Relaxed structures: Sr2HfO4

In Sr2HfO4, a fraction x of the Hf atoms was replaced by Zr. Every composition used one cell of 14 atoms with 2 of these sites, and the atoms and the lattice relaxed.

Sr2ZrO4 (Pbam), relaxed in PBE (VASP):
{"group": "Pbam", "cell": {"a": 6.089, "b": 10.354, "c": 3.404}, "sites": [["O", "4g", 0.1314, 0.1857, 0], ["O", "4h", 0.2148, 0.9549, 0.5], ["Sr", "4h", 0.0672, 0.6794, 0.5], ["Zr", "2a", 0, 0, 0]]}
